Relaxed structures: Cs2SrCdCl6

In Cs2SrCdCl6, every Cs atom was replaced by Na, K or Rb. Each began in the structure of Cs2SrCdCl6, and the atoms and the lattice relaxed within its symmetry.

Cs2SrCdCl6 (Fm-3m), relaxed in PBEsol+D3(BJ) (VASP):
{"group": "Fm-3m", "cell": {"a": 10.678}, "sites": [["Cd", "4b", 0, 0, 0.5], ["Cl", "24e", 0, 0, 0.2591], ["Cs", "8c", 0.25, 0.25, 0.25], ["Sr", "4a", 0, 0, 0]]}

Cs2SrCdCl6 (Fm-3m), relaxed in r2SCAN+D3(BJ) (our DFT code):
{"group": "Fm-3m", "cell": {"a": 10.849}, "sites": [["Cd", "4b", 0, 0, 0.5], ["Cl", "24e", 0, 0, 0.2596], ["Cs", "8c", 0.25, 0.25, 0.25], ["Sr", "4a", 0, 0, 0]]}

Cs2SrCdCl6 (Fm-3m), relaxed in optB88-vdW (CP2K):
{"group": "Fm-3m", "cell": {"a": 10.922}, "sites": [["Cd", "4b", 0, 0, 0.5], ["Cl", "24e", 0, 0, 0.2588], ["Cs", "8c", 0.25, 0.25, 0.25], ["Sr", "4a", 0, 0, 0]]}

Na2SrCdCl6 (Fm-3m), unstable to distortion according to a learned potential, relaxed in PBEsol (our DFT code):
{"group": "Fm-3m", "cell": {"a": 10.673}, "sites": [["Cd", "4b", 0, 0, 0.5], ["Cl", "24e", 0, 0, 0.2593], ["Na", "8c", 0.25, 0.25, 0.25], ["Sr", "4a", 0, 0, 0]]}

Na2SrCdCl6 (Fm-3m), unstable to distortion according to a learned potential, relaxed in optB88-vdW (CP2K):
{"group": "Fm-3m", "cell": {"a": 10.796}, "sites": [["Cd", "4b", 0, 0, 0.5], ["Cl", "24e", 0, 0, 0.2586], ["Na", "8c", 0.25, 0.25, 0.25], ["Sr", "4a", 0, 0, 0]]}

K2SrCdCl6 (Fm-3m), unstable to distortion according to a learned potential, relaxed in PBEsol (our DFT code):
{"group": "Fm-3m", "cell": {"a": 10.717}, "sites": [["Cd", "4b", 0, 0, 0.5], ["Cl", "24e", 0, 0, 0.2594], ["K", "8c", 0.25, 0.25, 0.25], ["Sr", "4a", 0, 0, 0]]}

K2SrCdCl6 (Fm-3m), unstable to distortion according to a learned potential, relaxed in optB88-vdW (CP2K):
{"group": "Fm-3m", "cell": {"a": 10.825}, "sites": [["Cd", "4b", 0, 0, 0.5], ["Cl", "24e", 0, 0, 0.2586], ["K", "8c", 0.25, 0.25, 0.25], ["Sr", "4a", 0, 0, 0]]}

Rb2SrCdCl6 (Fm-3m), unstable to distortion according to a learned potential, relaxed in PBEsol (our DFT code):
{"group": "Fm-3m", "cell": {"a": 10.745}, "sites": [["Cd", "4b", 0, 0, 0.5], ["Cl", "24e", 0, 0, 0.2594], ["Rb", "8c", 0.25, 0.25, 0.25], ["Sr", "4a", 0, 0, 0]]}

Rb2SrCdCl6 (Fm-3m), unstable to distortion according to a learned potential, relaxed in PBEsol+D3(BJ) (VASP):
{"group": "Fm-3m", "cell": {"a": 10.633}, "sites": [["Cd", "4b", 0, 0, 0.5], ["Cl", "24e", 0, 0, 0.2591], ["Rb", "8c", 0.25, 0.25, 0.25], ["Sr", "4a", 0, 0, 0]]}

Rb2SrCdCl6 (Fm-3m), unstable to distortion according to a learned potential, relaxed in r2SCAN+D3(BJ) (our DFT code):
{"group": "Fm-3m", "cell": {"a": 10.782}, "sites": [["Cd", "4b", 0, 0, 0.5], ["Cl", "24e", 0, 0, 0.2595], ["Rb", "8c", 0.25, 0.25, 0.25], ["Sr", "4a", 0, 0, 0]]}

Rb2SrCdCl6 (Fm-3m), unstable to distortion according to a learned potential, relaxed in optB88-vdW (CP2K):
{"group": "Fm-3m", "cell": {"a": 10.853}, "sites": [["Cd", "4b", 0, 0, 0.5], ["Cl", "24e", 0, 0, 0.2587], ["Rb", "8c", 0.25, 0.25, 0.25], ["Sr", "4a", 0, 0, 0]]}

Rb2SrCdCl6 (Fm-3m), held on the lattice of Cs2SrCdCl6, relaxed in r2SCAN (our DFT code):
{"group": "Fm-3m", "cell": {"a": 10.91}, "sites": [["Cd", "4b", 0, 0, 0.5], ["Cl", "24e", 0, 0, 0.2598], ["Rb", "8c", 0.25, 0.25, 0.25], ["Sr", "4a", 0, 0, 0]]}

Rb2SrCdCl6 (Fm-3m), held on the lattice of Cs2SrCdCl6, relaxed in PBEsol (our DFT code):
{"group": "Fm-3m", "cell": {"a": 10.795}, "sites": [["Cd", "4b", 0, 0, 0.5], ["Cl", "24e", 0, 0, 0.2595], ["Rb", "8c", 0.25, 0.25, 0.25], ["Sr", "4a", 0, 0, 0]]}

Rb2SrCdCl6 (Fm-3m), held on the lattice of Cs2SrCdCl6, relaxed in optB88-vdW (CP2K):
{"group": "Fm-3m", "cell": {"a": 10.922}, "sites": [["Cd", "4b", 0, 0, 0.5], ["Cl", "24e", 0, 0, 0.2588], ["Rb", "8c", 0.25, 0.25, 0.25], ["Sr", "4a", 0, 0, 0]]}
